Orthorhombic Cr2TaNbC4 from first principles

This crystal was derived from Cr2TaNbC4 (P2/m; itself made from TaC by substitution) by rearranging the Cr and Nb atoms into a pattern of space group Imma.

Structure relaxed by r2SCAN in our DFT code. Also run on that structure: the hybrid HSE06 (our DFT code).

Computing times, on virtual CPUs of a shared AMD EPYC server
Method | k-points | One run
r2SCAN (our DFT code) | 6×6×6 | 2.5 min on 1 CPU
r2SCAN (GPAW) | 6×6×6 | not given
r2SCAN (our DFT code, second run) | 6×6×6 | 76 s on 1 CPU
HSE06 (our DFT code) | 6×6×6 | 4 min on 12 CPUs
HISS (our DFT code) | 6×6×6 | 2.2 min on 12 CPUs
PBEsol+DMFT (w2dynamics) | 8×8×8 | not given
One run is the wall time to compute the 16-atom cell from scratch, at fixed geometry with those k-points, plus any analysis of its bands, orbitals and charges, which differs between methods. DMFT's k-points and times are for primitive cells, which can have fewer atoms, and one run covers its bands and all the iterations of its loop.

r2SCAN tends to overstate a metal's moments. The formation energy's elemental references include diamond-cubic C. HSE06 tends to make a metal's bands too wide and its moments too large, so a GGA is often nearer to measurement. Bulk Cr2TaNbC4 (Imma order with 62% unlike pairs) was computed with parallel spins. At its relaxed geometry under PBEsol, the lower of two antiparallel starts ends about 45 meV per magnetic atom lower, so the moment, gap and stability given are not the ground state's. That test may not hold for r2SCAN, which finds much larger moments.

The crystal is orthorhombic (Imma). Its primitive cell in fractional coordinates:
a, b, c = 6.097, 6.158, 6.158 Å; α, β, γ = 60.45°, 119.67°, 119.67°
C 0.2386 0.7526 0.7526
C 0.2386 0.2526 0.2526
C 0.7281 0.25 0.75
C 0.7311 0.75 0.25
C 0.2407 0.25 0.75
C 0.2437 0.75 0.25
C 0.7333 0.2474 0.2474
C 0.7333 0.7474 0.7474
Cr 0.9859 0 0.5
Cr 0.4859 0 0
Cr 0.4859 0.5 0.5
Cr 0.4859 0.5 0
Nb 0.9859 0.5 0
Nb 0.4859 0 0.5
Ta 0.9859 0 0
Ta 0.9859 0.5 0.5

Method | Formation energy (eV/atom) | Spin moment per atom (μB) | Volume per atom (Å³)
r2SCAN | −0.316 | 0.59 | 10.30
HSE06 | n/a | 0.63 | n/a

It has no band gap in r2SCAN. It has none in HSE06 or HISS either. LDA in the program VASP disagrees on the spin moment per atom, giving 0.34 μB. The machine-learned potential PET-OMat-S disagrees on the formation energy, giving −0.140 eV/atom. Dynamical mean-field theory (PBEsol+DMFT in w2dynamics; U = 4.5 eV and J = 0.7 eV on Cr d; U = 3 eV and J = 0.48 eV on Nb d) describes the paramagnet at 600 K. Such results depend on U and J. The paramagnet is a bad metal, in which d electrons of Cr scatter too strongly to form quasiparticles, so it has no mass enhancement. It has unscreened d moments of up to 1.9 μB.

At 0 K, the machine-learned potential PET-OMat-S finds it unstable, with imaginary vibration at the zone centre (down to 63i cm⁻¹). In r2SCAN another ordering, of space group P2/m, lies 19 meV/atom lower.